Computed properties of RhAsI (P3m1)

The starting structure is that of RhTe2 (P-3m1), with Te replaced by equal parts of As and I in one ordered arrangement.

Method
We optimised the atoms and lattice with plane-wave PBE+D3(BJ) in GPAW, keeping the symmetry.

Computing times, on virtual CPUs of a shared server
Method | k-points | One run
PBE+D3(BJ) (GPAW) | 12×12×7 | 60 s on 2 CPUs
r2SCAN (GPAW) | 12×12×7 | 3.8 min on 2 CPUs
One run is the wall time to compute the 3-atom cell from scratch, at fixed geometry with those k-points, plus any analysis of its bands, orbitals and charges, which differs between methods.

The density of states is a broadened average over interpolated bands, and can be 20% or more from the value at the Fermi level itself. The formation energy's elemental references include the I2 molecule. The Fermi velocity is from interpolated bands, which at times puts it 10 to 20% too low.

Structure
The crystal is trigonal (P3m1). Its primitive cell in POSCAR format:
RhAsI
1.0
3.7767 0 0
-1.8883 3.2707 0
0 0 5.3802
As Rh I
1 1 1
Direct
0.3333 0.6667 0.2431
0 0 0.0411
0.6667 0.3333 0.7158

Properties
Property | PBE+D3(BJ)
Formation energy (eV/atom) | −0.283
Volume per atom (Å³) | 22.15
Bulk modulus (GPa) | 58
Density of states at E_F (states/eV per atom) | 0.49
Shear modulus (GPa) | 21
Highest phonon at Γ (cm⁻¹) | 226
Mean Fermi velocity (10⁵ m/s) | 5.0

It has no band gap in PBE+D3(BJ).

Stability
At 0 K, PBE+D3(BJ) finds no imaginary vibration at the zone centre.